Crystal record: CdPbSSe (Cm)

CdPbSSe was modelled from CdZnSSe (Cm; itself made from CdS by substitution) by replacing Zn by Pb.

PBE: plane-wave DFT (VASP), gave the structure
HSE06@PBE: hybrid DFT (GPAW), at the PBE geometry
PET-OMat-S: machine-learned potential, relaxed for itself

Computing times, on virtual CPUs of a shared server
Method | k-points | One run
PBE (VASP) | 6×6×3 | not given
rSCAN (VASP) | 6×6×3 | not given
HSE06@PBE (GPAW) | 3×3×2 | 7.8 min on 4 CPUs
PET-OMat-S | n/a | under 1 s on 1 CPU
One run is the wall time to compute the 12-atom cell from scratch, at fixed geometry with those k-points, plus any analysis of its bands, orbitals and charges, which differs between methods.

The cell's proportions changed by 36% as it relaxed. The HSE06@PBE k-mesh misses a band edge, which was reached by a step of 0.57 eV along the PBE bands. Spin-orbit coupling is left out of the properties listed below, though the crystal holds Pb. The formation energy's elemental references include the S8 molecule.

The crystal is monoclinic (Cm). Its primitive cell in extended XYZ format, in Å:
12
Lattice="0 0 -4.3275 2.5107 -9.2661 2.1638 -9.334 0.7906 0" pbc="T T T"
S -0.022 -4.147 0
S -3.792 -2.747 0
S -6.782 -0.956 -2.164
Pb -0.31 -7.062 0
Pb -3.642 -4.48 -2.164
Pb -5.524 -7.451 0
Se -6.36 -5.538 -2.164
Se -1.165 -0.377 -2.164
Se -2.2 -7.432 -2.164
Cd -7.929 -3.2 -2.164
Cd -1.311 -1.935 0
Cd -5.433 -0.775 0

Property | Method and value
Band gap (eV) | PBE gives 1.27, HSE06@PBE gives 1.87
Formation energy (eV/atom) | PBE gives −0.502, PET-OMat-S gives −0.510
Volume per atom (Å³) | PBE gives 30.47, PET-OMat-S gives 30.43
Bulk modulus (GPa) | PET-OMat-S gives 23
Harmonic-mean electron mass (m_e) | PBE gives 0.535

In PBE the gap is indirect; the valence edge is mainly Se p and S p. Local-orbital LDA in the program CP2K has no result, as it relaxes the crystal to another structure.

At 0 K, PET-OMat-S finds no imaginary vibration in a supercell of 48 atoms.